Relaxed structures: Mg2TiSiO6

In Mg2TiSiO6, every Ti atom was replaced by Zr, Sn or Hf. Each began in the structure of Mg2TiSiO6, and the atoms and the lattice relaxed within its symmetry.

Mg2HfSiO6 (R3), held on the lattice of Mg2TiSiO6, relaxed in PBE:
{"group": "R3", "cell": {"a": 4.962, "c": 13.722}, "sites": [["Hf", "3a", 0, 0, 0.1408], ["Mg", "3a", 0, 0, 0.3519], ["Mg", "3a", 0, 0, 0.6395], ["O", "9b", 0.01, 0.3858, 0.5809], ["O", "9b", 0.0639, 0.6927, 0.4257], ["Si", "3a", 0, 0, 0.8481]]}
